Relaxed structures: GaAlP2

One point defect at a time was put into GaAlP2: P-on-Al antisite; Ga-on-Al antisite; P vacancy (next to 1 Al and 3 Ga). The perfect cell has 28 atoms. Its lattice was held, and the atoms relaxed.

A neutral P vacancy (next to 1 Al and 3 Ga) in GaAlP2 (R3m), 28-atom cell, spin-polarized, relaxed in PBE (VASP):
{"group": "R3", "cell": {"a": 10.301, "c": 19.069}, "sites": [["Al", "3a", 0, 0, 0.365], ["Al", "9b", 0.0455, 0.8074, 0.0228], ["Al", "9b", 0.1428, 0.4298, 0.3577], ["Ga", "3a", 0, 0, 0.8575], ["Ga", "9b", 0.0436, 0.8238, 0.5194], ["Ga", "9b", 0.1455, 0.4297, 0.858], ["P", "3a", 0, 0, 0.9823], ["P", "9b", 0.0462, 0.8119, 0.647], ["P", "9b", 0.05, 0.8089, 0.1482], ["P", "9b", 0.1412, 0.4251, 0.4827], ["P", "9b", 0.1452, 0.4311, 0.9853]]}
